Relaxed structures: In2AsSb

The amount of Zn in In2AsSb was varied, by putting it in place of one In atom (next to 3 As and 1 Sb) in cells of 36, 16 and 8 atoms. In each cell the atoms and the lattice relaxed.

Zn substituting for In (next to 3 As and 1 Sb) in In2AsSb (P3m1), 5.56% Zn, relaxed in PBEsol (VASP):
{"group": "R3m", "cell": {"a": 13.222, "c": 22.047}, "sites": [["As", "9b", 0.2099, 0.105, 0.1833], ["As", "9b", 0.2218, 0.4435, 0.514], ["As", "9b", 0.2221, 0.4442, 0.1808], ["In", "3a", 0, 0, 0.551], ["In", "3a", 0, 0, 0.8829], ["In", "9b", 0.2167, 0.1083, 0.3946], ["In", "9b", 0.2209, 0.1105, 0.0645], ["In", "9b", 0.2215, 0.443, 0.3945], ["In", "18c", 0.0042, 0.3357, 0.8831], ["Sb", "3a", 0, 0, 0.0115], ["Sb", "3a", 0, 0, 0.3372], ["Sb", "3a", 0, 0, 0.6792], ["Sb", "18c", 0.0007, 0.3322, 0.0121], ["Zn", "3a", 0, 0, 0.2157]]}

Zn substituting for In (next to 3 As and 1 Sb) in In2AsSb (P3m1), 12.5% Zn, relaxed in PBEsol (VASP):
16
Lattice="-4.3547 -0.0004 -7.3611 4.3547 -0.0004 -7.3611 4.3547 -7.5427 -0.0004" pbc="T T T"
Sb 4.355 -5.049 -12.02
Sb 2.176 -1.241 -12.022
In 0 -2.575 -10.895
In 2.127 -6.252 -10.837
As 0 -2.521 -8.273
As 2.28 -6.219 -8.227
As 6.429 -6.219 -8.227
As 4.355 -2.64 -8.225
In 0 -5.07 -7.493
Zn 4.355 -5.031 -7.512
In -2.212 -1.235 -7.513
In 2.212 -1.235 -7.513
Sb 4.355 -5.045 -4.827
Sb 2.178 -1.241 -4.661
In 2.228 -6.252 -3.476
In 0 -2.523 -3.483

Zn substituting for In (next to 3 As and 1 Sb) in In2AsSb (P3m1), 25% Zn, relaxed in PBEsol (VASP):
8
Lattice="4.2632 0 0 -2.1316 3.692 0 0 0 14.8361" pbc="T T T"
Sb 0 2.461 2.755
In 2.132 1.231 4.115
As 2.132 1.231 6.688
Zn 0 2.461 7.138
Sb 0 2.461 9.891
In 2.132 1.231 11.228
As 2.132 1.231 13.857
In 0 2.461 14.771
